Relaxed structures: ZrO2

Films of ZrO2 with (100) faces were cut to different thicknesses. Each has the bulk's composition, and bare surfaces. The in-plane lattice was held at the bulk's, and all atoms relaxed.

ZrO2 (Pca21), relaxed in r2SCAN+rVV10:
{"group": "Pca2_1", "cell": {"a": 5.273, "b": 5.061, "c": 5.084}, "sites": [["O", "4a", 0.1324, 0.0703, 0.8799], ["O", "4a", 0.2319, 0.5381, 0.4909], ["Zr", "4a", 0.0308, 0.267, 0.2421]]}

The (100) surface of ZrO2 (Pca21), 5.3 Å film, relaxed in PBE:
12
Lattice="5.0981 0 0 0 5.128 0 0 0 18.0717" pbc="T T F"
O 2.548 0.232 6.764
O 0.001 2.801 6.764
Zr 1.275 1.516 7.677
Zr 3.824 4.08 7.683
O 5.096 0.239 8.565
O 2.551 2.793 8.566
O 2.551 0.229 9.506
O 5.096 2.803 9.506
Zr 3.824 1.516 10.389
Zr 1.275 4.08 10.394
O 0.001 0.237 11.308
O 2.548 2.796 11.308

The (100) surface of ZrO2 (Pca21), 5.3 Å film, relaxed in r2SCAN+rVV10:
12
Lattice="5.0613 0 0 0 5.0838 0 0 0 18.0717" pbc="T T F"
O 2.531 0.232 6.779
O 0 2.774 6.779
Zr 1.265 1.503 7.7
Zr 3.796 4.045 7.701
O 0 0.232 8.595
O 2.531 2.774 8.595
O 2.531 0.232 9.477
O 0 2.774 9.477
Zr 3.796 1.503 10.371
Zr 1.265 4.045 10.371
O 0 0.232 11.292
O 2.531 2.774 11.292

The (100) surface of ZrO2 (Pca21), 8.0 Å film, relaxed in PBE:
18
Lattice="5.0981 0 0 0 5.128 0 0 0 20.7339" pbc="T T F"
O 2.516 0.125 6.676
O 0.035 2.906 6.676
Zr 1.275 1.516 7.463
Zr 3.824 4.08 7.7
O 5.001 0.466 8.447
O 2.647 2.566 8.447
O 5.037 3.043 9.46
O 2.61 5.118 9.46
Zr 3.824 1.517 10.141
Zr 1.274 4.081 10.593
O 0.061 0.479 11.274
O 2.488 2.554 11.274
O 2.451 0.002 12.287
O 0.097 3.03 12.287
Zr 1.274 1.516 13.034
Zr 3.823 4.08 13.271
O 5.063 0.342 14.058
O 2.583 2.689 14.058

The (100) surface of ZrO2 (Pca21), 8.0 Å film, relaxed in r2SCAN+rVV10 (doubtful):
18
Lattice="5.0613 0 0 0 5.0838 0 0 0 20.7339" pbc="T T F"
O 2.525 0.228 6.774
O 0.001 2.778 6.774
Zr 1.263 1.503 7.708
Zr 3.794 4.045 7.711
O 5.05 0.244 8.633
O 2.537 2.764 8.633
O 2.526 0.224 9.416
O 0.001 2.782 9.416
Zr 3.796 1.501 10.355
Zr 1.265 4.043 10.379
O 5.06 0.24 11.318
O 2.535 2.766 11.318
O 2.525 0.222 12.101
O 0.011 2.786 12.101
Zr 1.267 1.503 13.023
Zr 3.798 4.045 13.026
O 5.06 0.236 13.96
O 2.536 2.77 13.96

The (100) surface of ZrO2 (Pca21), 10.6 Å film, relaxed in PBE:
24
Lattice="5.0981 0 0 0 5.128 0 0 0 23.3961" pbc="T T F"
O 2.512 0.109 6.569
O 0.037 2.923 6.57
Zr 1.275 1.516 7.328
Zr 3.823 4.081 7.609
O 4.991 0.497 8.323
O 2.655 2.536 8.323
O 5.02 3.084 9.379
O 2.626 5.077 9.378
Zr 3.824 1.516 10.004
Zr 1.275 4.08 10.546
O 0.108 0.563 11.16
O 2.442 2.469 11.161
O 0.108 3.127 12.236
O 2.442 5.033 12.235
Zr 1.275 1.516 12.851
Zr 3.824 4.08 13.392
O 5.02 0.52 14.017
O 2.626 2.513 14.018
O 4.991 3.061 15.074
O 2.655 5.1 15.073
Zr 3.823 1.517 15.787
Zr 1.275 4.08 16.068
O 0.037 0.359 16.826
O 2.512 2.673 16.827

The (100) surface of ZrO2 (Pca21), 10.6 Å film, relaxed in r2SCAN+rVV10 (doubtful):
24
Lattice="5.0613 0 0 0 5.0838 0 0 0 23.3961" pbc="T T F"
O 2.526 0.233 6.787
O 5.055 2.778 6.785
Zr 1.258 1.506 7.722
Zr 3.791 4.048 7.728
O 5.055 0.238 8.659
O 2.523 2.774 8.654
O 2.53 0.228 9.414
O 5.054 2.78 9.41
Zr 3.803 1.492 10.374
Zr 1.27 4.035 10.38
O 0.019 0.24 11.361
O 2.544 2.768 11.354
O 2.544 0.227 12.042
O 0.019 2.782 12.035
Zr 1.27 1.493 13.016
Zr 3.803 4.034 13.022
O 5.054 0.238 13.986
O 2.53 2.77 13.982
O 2.523 0.232 14.743
O 5.055 2.78 14.737
Zr 3.791 1.506 15.668
Zr 1.258 4.048 15.674
O 5.055 0.236 16.612
O 2.526 2.775 16.609

The (100) surface of ZrO2 (Pca21), 13.3 Å film, relaxed in PBE:
30
Lattice="5.0981 0 0 0 5.128 0 0 0 26.0584" pbc="T T F"
O 2.534 0.085 6.615
O 0.036 2.797 6.733
Zr 1.321 1.389 7.521
Zr 3.823 4.001 7.67
O 4.94 0.404 8.423
O 2.524 2.642 8.556
O 2.479 0.104 9.281
O 4.93 3.026 9.486
Zr 3.768 1.438 10.164
Zr 1.295 4.026 10.465
O 0.217 0.548 11.137
O 2.634 2.692 11.367
O 2.641 0.136 11.959
O 0.226 3.127 12.221
Zr 1.325 1.458 12.876
Zr 3.773 4.022 13.182
O 4.872 0.563 13.838
O 2.457 2.7 14.099
O 2.464 0.128 14.691
O 4.881 3.112 14.921
Zr 3.803 1.462 15.593
Zr 1.33 4.002 15.894
O 0.168 0.462 16.572
O 2.619 2.668 16.777
O 2.574 0.078 17.502
O 0.158 2.968 17.636
Zr 1.275 1.436 18.388
Zr 3.778 3.953 18.537
O 5.062 0.233 19.326
O 2.565 2.649 19.444

The (100) surface of ZrO2 (Pca21), 13.3 Å film, relaxed in r2SCAN+rVV10:
30
Lattice="5.0613 0 0 0 5.0838 0 0 0 26.0584" pbc="T T F"
O 2.495 0.118 6.705
O 0.001 2.775 6.823
Zr 1.287 1.401 7.632
Zr 3.762 3.983 7.757
O 4.897 0.388 8.523
O 2.452 2.674 8.693
O 2.447 0.14 9.321
O 4.883 2.979 9.527
Zr 3.75 1.408 10.25
Zr 1.307 3.959 10.479
O 0.233 0.506 11.186
O 2.648 2.686 11.448
O 2.653 0.147 11.938
O 0.233 3.06 12.211
Zr 1.321 1.409 12.903
Zr 3.741 3.95 13.155
O 4.828 0.518 13.847
O 2.408 2.689 14.121
O 2.414 0.144 14.61
O 4.829 3.048 14.872
Zr 3.754 1.417 15.58
Zr 1.312 3.95 15.809
O 0.178 0.437 16.531
O 2.614 2.682 16.738
O 2.609 0.132 17.366
O 0.165 2.929 17.536
Zr 1.299 1.441 18.301
Zr 3.774 3.943 18.426
O 5.06 0.233 19.235
O 2.567 2.66 19.354
